ScTaAg (I4mm)

ScTaAg was built from ScTaCu (I4mm; itself made from CuZr2 by substitution) by replacing Cu by Ag.

VASP relaxed the cell in PBEsol, with PBE PAW potentials (Sc_sv, Ag, Ta_pv), a 500 eV cutoff, Gaussian smearing of 0.1 eV. A copy was also relaxed with the machine-learned potential MACE-MPA-0.

Computing times, on virtual CPUs of a shared server
Method | k-points | One run
PBEsol (VASP) | 12×12×12 | 2 min on 1 CPU
SCAN (VASP) | 12×12×12 | 6.3 min on 2 CPUs
MACE-MPA-0 | n/a | under 1 s on 1 CPU
One run is the wall time to compute the 3-atom cell from scratch, at fixed geometry with those k-points, plus any analysis of its bands, orbitals and charges, which differs between methods.

The density of states is a broadened average over interpolated bands, and can be 20% or more from the value at the Fermi level itself. The Fermi velocity is from interpolated bands, which at times puts it 10 to 20% too low.

The crystal is tetragonal (I4mm). Its primitive cell in extended XYZ format, in Å:
3
Lattice="2.0997 0 2.0997 2.0997 0 -2.0997 0 6.2988 2.0997" pbc="T T T"
Sc 2.1 2.117 0
Ag 2.1 6.255 0
Ta 2.1 4.226 2.1

Property | PBEsol | MACE-MPA-0
Formation energy (eV/atom) | 0.048 | 0.056
Volume per atom (Å³) | 18.51 | 19.36
Bulk modulus (GPa) | n/a | 102
Density of states at E_F (states/eV per atom) | 0.71 | n/a
Mean Fermi velocity (10⁵ m/s) | 3.6 | n/a

It has no band gap in PBEsol, and the states at the Fermi level are mainly Ta d and Sc d.

At 0 K, MACE-MPA-0 finds no imaginary vibration in a supercell of 12 atoms. In PBEsol it is unstable against its elements.